Crystal record: Y2PtTe (R3m)

The starting structure is a calculated one from the Alexandria database (agm005105322).

How was it computed?
We optimised the atoms and lattice with plane-wave r2SCAN in our DFT code, keeping the symmetry. We then ran the hybrid HSE06 (our DFT code) on the result. For comparison we relaxed it with PBEsol (our DFT code) and the machine-learned potential PET-OMAD-S.

Computing times, on virtual CPUs of a shared AMD EPYC server
Method | k-points | One run
r2SCAN (our DFT code) | 11×11×11 | 1.9 min on 1 CPU
r2SCAN (VASP) | 11×11×11 | not given
PBEsol (our DFT code) | 11×11×11 | 67 s on 1 CPU
r2SCAN+SOC (our DFT code) | 11×11×11 | 4.7 min on 2 CPUs
MVS (VASP) | 11×11×11 | not given
HSEsol (our DFT code) | 10×10×10 | 2.1 min on 12 CPUs
HSE06 (our DFT code) | 10×10×10 | 78 s on 12 CPUs
PET-OMAD-S | n/a | under 1 s on 1 CPU
One run is the wall time to compute the 4-atom cell from scratch, at fixed geometry with those k-points, plus any analysis of its bands, orbitals and charges, which differs between methods.

The Fermi velocity is from interpolated bands, which at times puts it 10 to 20% too low. HSE06 tends to make a metal's bands too wide and its moments too large, so a GGA is often nearer to measurement. The density of states is a broadened average over interpolated bands, and can be 20% or more from the value at the Fermi level itself.

Where are the atoms?
The crystal is trigonal, R3m (No. 160, hexagonal axes), with a = 4.191 Å, c = 21.612 Å. Its sites are Y 3a (0, 0, 0.9996), 3a (0, 0, 0.1949); Te 3a (0, 0, 0.4304); Pt 3a (0, 0, 0.5966).

What does the calculation predict?
Property | Method and value
Formation energy (eV/atom) | r2SCAN gives −1.454, PBEsol gives −1.261, PET-OMAD-S gives −1.256
Volume per atom (Å³) | r2SCAN gives 27.39, PBEsol gives 26.38, PET-OMAD-S gives 26.19
Bulk modulus (GPa) | PBEsol gives 74, PET-OMAD-S gives 70
Density of states at E_F (states/eV per atom) | r2SCAN gives 0.29, HSE06 gives 0.25, PBEsol gives 0.35
Shear modulus (GPa) | PBEsol gives 33, PET-OMAD-S gives 31
Debye temperature from elasticity (K) | PBEsol gives 230, PET-OMAD-S gives 223
Highest phonon at Γ (cm⁻¹) | PBEsol gives 191, PET-OMAD-S gives 192
Mean Fermi velocity (10⁵ m/s) | r2SCAN gives 3.6, HSE06 gives 4.3, PBEsol gives 3.2

It has no band gap in r2SCAN. It has none in HSEsol or HSE06 either.

What is known of its stability?
At 0 K, PBEsol finds no imaginary vibration at the zone centre.